Relaxed structures: TiTa

Biaxial strain was applied to TiTa in the (010) plane. Positive strain is tensile. Indices refer to the conventional cell of the ordered crystal (Cmmm). On the cubic axes of the simpler crystal in which Ti and Ta aren't told apart, (010) is of the type {110}. The atoms and the rest of the lattice relaxed, so that the only stress is the imposed one.

TiTa (Cmmm), -1% biaxial strain in the (010) plane, relaxed in PBE (VASP):
{"group": "Cmmm", "cell": {"a": 3.253, "b": 4.692, "c": 4.59}, "sites": [["Ta", "2a", 0, 0, 0], ["Ti", "2c", 0, 0.5, 0.5]]}

TiTa (Cmmm), -0.5% biaxial strain in the (010) plane, relaxed in PBE (VASP):
{"group": "Cmmm", "cell": {"a": 3.269, "b": 4.666, "c": 4.613}, "sites": [["Ta", "2a", 0, 0, 0], ["Ti", "2c", 0, 0.5, 0.5]]}

TiTa (Cmmm), +0.5% biaxial strain in the (010) plane, relaxed in PBE (VASP):
{"group": "Cmmm", "cell": {"a": 3.302, "b": 4.615, "c": 4.659}, "sites": [["Ta", "2a", 0, 0, 0], ["Ti", "2c", 0, 0.5, 0.5]]}

TiTa (Cmmm), +1% biaxial strain in the (010) plane, relaxed in PBE (VASP):
{"group": "Cmmm", "cell": {"a": 3.318, "b": 4.589, "c": 4.682}, "sites": [["Ta", "2a", 0, 0, 0], ["Ti", "2c", 0, 0.5, 0.5]]}

TiTa (Cmmm), +1% biaxial strain in the (010) plane, other dimensions held, relaxed in PBE (VASP):
{"group": "Cmmm", "cell": {"a": 3.318, "b": 4.64, "c": 4.682}, "sites": [["Ta", "2a", 0, 0, 0], ["Ti", "2c", 0, 0.5, 0.5]]}
